Relaxed structures: SnO

Sheets with different numbers of (001) layers were taken from layered SnO, stacked as in the bulk. Each sheet stands free in vacuum, and its atoms and in-plane lattice relaxed.

A sheet of SnO (P4/nmm), 3 layers, relaxed in PBEsol+D3(BJ) (VASP):
12
Lattice="3.7644 0 0 0 3.7644 0 0 0 24.8179" pbc="T T F"
Sn 1.882 0 6.639
O 0 0 7.808
O 1.882 1.882 7.808
Sn 0 1.882 8.977
Sn 1.882 0 11.252
O 0 0 12.409
O 1.882 1.882 12.409
Sn 0 1.882 13.566
Sn 1.882 0 15.841
O 0 0 17.01
O 1.882 1.882 17.01
Sn 0 1.882 18.179
